Tb3Mn8Sn4 (P63mc)

The starting structure is that of Ca3Cu8Sn4 (P63mc), with Ca replaced by Tb, and Cu replaced by Mn.

VASP relaxed the atoms and the lattice in PBE, with PBE PAW potentials (Mn_pv, Sn_d, Tb_3), a 520 eV cutoff, Gaussian smearing of 0.1 eV and 4×4×4 k-points along the computed cell's own vectors. The spins are collinear and spin–orbit coupling is left out, so no moment has an orbital part. An atom's moment is the part within a sphere round it, so the atoms' moments needn't add up to the cell's. In a test, such moments on V to Ni lay typically 0.2 to 0.4 μB from measured ordered moments.

Computing times, on virtual CPUs of a shared server
Method | k-points | Work | Runs | Total CPU time
PBE (VASP) | 4×4×4 | 1 cell of 30 atoms, relaxed | 5 | 11 h
A total includes any relaxation, mostly from another method's geometry, and further runs for band edges, spin states, other properties or references, whose cells and meshes can differ.

The 4f electrons of Tb are frozen in the core, as in Tb³⁺, so no computed moment includes theirs. By Hund's rules the free ion has 9 μB, from spin and orbit together, and a crystal's field can lower that. The PBE formation energy is against the pure elements, each relaxed by the same method, and has no fitted corrections. In a test on known compounds, such values lay typically 0.05 eV per atom from measured enthalpies, and over 0.18 in one case of ten. It doesn't show whether the crystal is stable against other compounds.

The crystal is hexagonal (P63mc). Its 30-atom cell in fractional coordinates:
a, b, c = 9.092, 9.092, 7.728 Å; α, β, γ = 90°, 90°, 120°
Mn 0.9054 0.0946 0.9738
Mn 0 0 0.2179
Mn 0.8408 0.1592 0.6527
Mn 0.8108 0.9054 0.4738
Mn 0.1592 0.3183 0.1527
Mn 0.8408 0.6817 0.6527
Mn 0.0946 0.9054 0.4738
Mn 0.3183 0.1592 0.6527
Mn 0 0 0.7179
Mn 0.6667 0.3333 0.3486
Mn 0.6817 0.8408 0.1527
Mn 0.0946 0.1892 0.4738
Mn 0.1892 0.0946 0.9738
Mn 0.9054 0.8108 0.9738
Mn 0.1592 0.8408 0.1527
Mn 0.3333 0.6667 0.8486
Sn 0.6667 0.3333 0.7009
Sn 0.3411 0.1706 0.2886
Sn 0.8294 0.1706 0.2886
Sn 0.1706 0.8294 0.7886
Sn 0.6589 0.8294 0.7886
Sn 0.3333 0.6667 0.2009
Sn 0.8294 0.6589 0.2886
Sn 0.1706 0.3411 0.7886
Tb 0.5278 0.0555 0.9984
Tb 0.4722 0.5278 0.4984
Tb 0.0555 0.5278 0.4984
Tb 0.5278 0.4722 0.9984
Tb 0.9445 0.4722 0.9984
Tb 0.4722 0.9445 0.4984

Spin moments in μB, without the 4f electrons of Tb, in the same order of atoms:
PBE: 1.96 −1.51 2.57 1.96 2.57 2.57 1.96 2.57 −1.51 3.11 2.57 1.96 1.96 1.96 2.57 3.11 −0.07 −0.09 −0.09 −0.09 −0.09 −0.07 −0.09 −0.09 −0.17 −0.17 −0.17 −0.17 −0.17 −0.17

Property | Method and value
Net spin moment of the 30-atom cell, without the 4f electrons of Tb | PBE gives 29.45 μB
Formation energy | PBE gives −0.156 eV/atom
Volume | PBE gives 18.44 Å³ per atom

In PBE the state given has antiparallel spins that don't cancel, and no gap or one of under 0.1 eV. Its spins started with sizes of 4 μB on Mn. The crystal was relaxed from a start with parallel spins. No other order was tried, so the true one is left open. The relaxation kept the symmetry of the atoms and their starting spins. Any distortions of under 0.02 Å were then averaged out.